Relaxed structures: LaPS

In LaPS, a fraction x of the S atoms was replaced by Se. Every composition used one cell of 24 atoms with 8 of these sites, and the atoms and the lattice relaxed.

LaPS (Pnma), relaxed in r2SCAN (VASP):
{"group": "Pnma", "cell": {"a": 5.733, "b": 5.625, "c": 17.337}, "sites": [["La", "4c", 0.0164, 0.25, 0.8628], ["La", "4c", 0.0176, 0.75, 0.6495], ["P", "8d", 0.1873, 0.0497, 0.4969], ["S", "4c", 0.0128, 0.75, 0.82], ["S", "4c", 0.0148, 0.25, 0.689]]}

La4P4SeS3 (Pmn21), relaxed in PBEsol (VASP):
{"group": "Pmn2_1", "cell": {"a": 5.587, "b": 5.688, "c": 17.103}, "sites": [["La", "2a", 0, 0.2295, 0.1477], ["La", "2a", 0, 0.2672, 0.6352], ["La", "2a", 0, 0.73, 0.3491], ["La", "2a", 0, 0.7686, 0.8673], ["P", "4b", 0.2028, 0.9388, 0.4965], ["P", "4b", 0.2032, 0.4413, 0.0029], ["S", "2a", 0, 0.2344, 0.3209], ["S", "2a", 0, 0.2674, 0.8118], ["S", "2a", 0, 0.7344, 0.1782], ["Se", "2a", 0, 0.7665, 0.691]]}

La4P4SeS3 (Pmn21), relaxed in HSE06 (VASP):
{"group": "Pmn2_1", "cell": {"a": 5.627, "b": 5.737, "c": 17.364}, "sites": [["La", "2a", 0, 0.2332, 0.1475], ["La", "2a", 0, 0.2654, 0.6353], ["La", "2a", 0, 0.7329, 0.3492], ["La", "2a", 0, 0.7675, 0.8671], ["P", "4b", 0.2003, 0.9349, 0.4965], ["P", "4b", 0.2006, 0.4383, 0.0029], ["S", "2a", 0, 0.2374, 0.3202], ["S", "2a", 0, 0.2653, 0.8117], ["S", "2a", 0, 0.7379, 0.1791], ["Se", "2a", 0, 0.7643, 0.6912]]}

La2P2SeS (Pnma), relaxed in PBEsol (VASP):
{"group": "Pnma", "cell": {"a": 5.73, "b": 5.622, "c": 17.263}, "sites": [["La", "4c", 0.0199, 0.25, 0.8633], ["La", "4c", 0.0222, 0.75, 0.6448], ["P", "8d", 0.1895, 0.0476, 0.4974], ["S", "4c", 0.0186, 0.25, 0.6872], ["Se", "4c", 0.019, 0.75, 0.819]]}

La2P2SeS (Pnma), relaxed in HSE06 (VASP):
{"group": "Pnma", "cell": {"a": 5.781, "b": 5.66, "c": 17.532}, "sites": [["La", "4c", 0.0195, 0.25, 0.8631], ["La", "4c", 0.0195, 0.75, 0.6446], ["P", "8d", 0.1859, 0.05, 0.4974], ["S", "4c", 0.0169, 0.25, 0.6873], ["Se", "4c", 0.0163, 0.75, 0.8182]]}

La8P8Se7S (Pm), relaxed in PBEsol (VASP):
{"group": "Pm", "cell": {"a": 5.787, "b": 5.67, "c": 17.363, "beta": 90.02}, "sites": [["La", "1a", 0.0225, 0, 0.3555], ["La", "1a", 0.4802, 0, 0.6298], ["La", "1a", 0.5222, 0, 0.1469], ["La", "1a", 0.9807, 0, 0.8708], ["La", "1b", 0.0201, 0.5, 0.1324], ["La", "1b", 0.4781, 0.5, 0.856], ["La", "1b", 0.519, 0.5, 0.3646], ["La", "1b", 0.978, 0.5, 0.6444], ["P", "2c", 0.1866, 0.2995, 0.5021], ["P", "2c", 0.3137, 0.2005, 0.0044], ["P", "2c", 0.6874, 0.2995, 0.9981], ["P", "2c", 0.8121, 0.2009, 0.4962], ["S", "1b", 0.5186, 0.5, 0.1869], ["Se", "1a", 0.0184, 0, 0.18], ["Se", "1a", 0.4814, 0, 0.8107], ["Se", "1a", 0.5185, 0, 0.3205], ["Se", "1a", 0.9811, 0, 0.6897], ["Se", "1b", 0.0181, 0.5, 0.3098], ["Se", "1b", 0.4816, 0.5, 0.6793], ["Se", "1b", 0.9817, 0.5, 0.8211]]}

LaPSe (Pnma), relaxed in PBEsol (VASP):
{"group": "Pnma", "cell": {"a": 5.804, "b": 5.688, "c": 17.389}, "sites": [["La", "4c", 0.0196, 0.25, 0.8699], ["La", "4c", 0.0222, 0.75, 0.645], ["P", "8d", 0.1863, 0.0501, 0.4968], ["Se", "4c", 0.0183, 0.75, 0.8211], ["Se", "4c", 0.0187, 0.25, 0.6896]]}

LaPSe (Pnma), relaxed in HSE06 (VASP):
{"group": "Pnma", "cell": {"a": 5.852, "b": 5.728, "c": 17.683}, "sites": [["La", "4c", 0.0177, 0.25, 0.8689], ["La", "4c", 0.0181, 0.75, 0.6448], ["P", "8d", 0.1829, 0.0523, 0.4969], ["Se", "4c", 0.0143, 0.75, 0.8202], ["Se", "4c", 0.0159, 0.25, 0.6895]]}
